Relaxed structures: V2CrFe

Films of V2CrFe with (110) faces were cut to different thicknesses. Each has the bulk's composition, and bare surfaces. The in-plane lattice was held at the bulk's, and all atoms relaxed.

The (110) surface of V2CrFe (P4/mmm), 4.0 Å film, relaxed in PBEsol (GPAW) (doubtful):
8
Lattice="5.7217 0 0 0 4.0401 0 0 0 15.0144" pbc="T T F"
V 1.431 0 6.526
V 4.291 0 6.526
Cr 2.861 2.02 6.628
Fe 0 2.02 6.693
Fe 0 0 8.322
Cr 2.861 0 8.386
V 1.431 2.02 8.488
V 4.291 2.02 8.488

The (110) surface of V2CrFe (P4/mmm), 6.0 Å film, relaxed in PBEsol (GPAW) (doubtful):
12
Lattice="5.7217 0 0 0 4.0401 0 0 0 17.0288" pbc="T T F"
V 1.42 0 6.503
V 4.302 0 6.503
Cr 2.861 2.02 6.536
Fe 0 2.02 6.671
Fe 0 0 8.514
Cr 2.861 0 8.514
V 1.447 2.02 8.514
V 4.275 2.02 8.514
Fe 0 2.02 10.358
V 1.42 0 10.526
V 4.302 0 10.526
Cr 2.861 2.02 10.493

The (110) surface of V2CrFe (P4/mmm), 8.1 Å film, relaxed in PBEsol (GPAW) (doubtful):
16
Lattice="5.7217 0 0 0 4.0401 0 0 0 19.0432" pbc="T T F"
V 1.428 0 6.497
V 4.294 0 6.497
Cr 2.861 2.02 6.532
Fe 0 2.02 6.691
Fe 0 0 8.542
Cr 2.861 0 8.488
V 1.439 2.02 8.494
V 4.283 2.02 8.494
V 1.439 0 10.55
V 4.283 0 10.55
Fe 0 2.02 10.501
Cr 2.861 2.02 10.556
Fe 0 0 12.353
Cr 2.861 0 12.512
V 1.428 2.02 12.546
V 4.294 2.02 12.546
